Relaxed structures: AgGaSe2

Films of AgGaSe2 with (110) faces were cut to different thicknesses. Each has the bulk's composition, and bare surfaces. The in-plane lattice was held at the bulk's, and all atoms relaxed.

The (110) surface of AgGaSe2 (I-42d), 4.2 Å film, relaxed in r2SCAN (VASP):
8
Lattice="6.9548 0.0801 0 -1.8405 6.7074 0 0 0 15.3013" pbc="T T F"
Se 2.987 5.739 5.985
Se 0.189 2.356 6.748
Ga 6.49 0.165 7.171
Ag 2.761 3.659 7.433
Ag 3.681 0.305 7.868
Ga 5.57 3.518 8.13
Se -0.731 5.71 8.554
Se 3.907 2.385 9.317

The (110) surface of AgGaSe2 (I-42d), 4.2 Å film, relaxed in LDA (CP2K):
8
Lattice="6.9131 -0.0184 0 -1.9237 6.6401 0 0 0 15.3013" pbc="T T F"
Se 2.887 5.567 6.034
Se 0.196 2.392 6.765
Ga 6.431 0.122 7.224
Ag 2.674 3.498 7.436
Ag 3.636 0.178 7.865
Ga 5.469 3.442 8.077
Se -0.766 5.712 8.536
Se 3.849 2.247 9.267

The (110) surface of AgGaSe2 (I-42d), 6.3 Å film, relaxed in r2SCAN (VASP):
12
Lattice="6.9548 0.0801 0 -1.8405 6.7074 0 0 0 17.3932" pbc="T T F"
Se 2.856 6.01 6.158
Se 0.047 2.407 6.66
Ga 6.6 0.172 7.116
Ag 2.375 3.668 7.135
Se -0.551 5.735 8.464
Ga -0.885 3.327 8.697
Ag 2.248 6.287 8.697
Se 3.848 2.423 8.929
Ag 6.641 0.18 10.258
Ga 2.371 3.709 10.277
Se 0.256 2.685 10.733
Se 2.682 5.779 11.235

The (110) surface of AgGaSe2 (I-42d), 6.3 Å film, relaxed in LDA (CP2K):
12
Lattice="6.9131 -0.0184 0 -1.9237 6.6401 0 0 0 17.3932" pbc="T T F"
Se 2.759 5.86 6.222
Se 0.032 2.402 6.677
Ga 6.572 0.086 7.225
Ag 2.279 3.592 7.255
Se -0.576 5.687 8.515
Ga -0.924 3.292 8.697
Ag 2.113 6.194 8.697
Se 3.783 2.278 8.878
Ag 6.583 0.111 10.138
Ga 2.301 3.61 10.169
Se 0.194 2.618 10.716
Se 2.612 5.665 11.171

The (110) surface of AgGaSe2 (I-42d), 8.4 Å film, relaxed in r2SCAN (VASP):
16
Lattice="6.9548 0.0801 0 -1.8405 6.7074 0 0 0 19.4851" pbc="T T F"
Se 2.945 5.982 5.993
Se 0.034 2.403 6.636
Ag 2.321 3.741 7.078
Ga 6.554 0.174 7.155
Ag 1.972 6.545 8.348
Se -0.68 5.759 8.647
Ga -0.886 3.314 8.657
Se 3.8 2.546 8.865
Se 0.323 2.506 10.62
Ga 2.591 3.354 10.828
Se 2.797 5.799 10.838
Ag -1.505 6.505 11.137
Ga 3.076 0.134 12.33
Ag 5.798 3.781 12.407
Se 3.512 2.443 12.849
Se -0.532 5.942 13.492

The (110) surface of AgGaSe2 (I-42d), 8.4 Å film, relaxed in LDA (CP2K):
16
Lattice="6.9131 -0.0184 0 -1.9237 6.6401 0 0 0 19.4851" pbc="T T F"
Se 2.817 5.841 6.081
Se 0.003 2.389 6.688
Ag 2.211 3.657 7.178
Ga 6.512 0.075 7.263
Ag 1.904 6.431 8.409
Ga -0.925 3.281 8.703
Se -0.698 5.713 8.696
Se 3.715 2.43 8.834
Se 0.258 2.44 10.651
Ga 2.532 3.272 10.782
Se 2.759 5.704 10.789
Ag -1.552 6.44 11.076
Ga 3.055 0.084 12.222
Ag 5.667 3.648 12.307
Se 3.459 2.38 12.797
Se -0.64 5.85 13.404
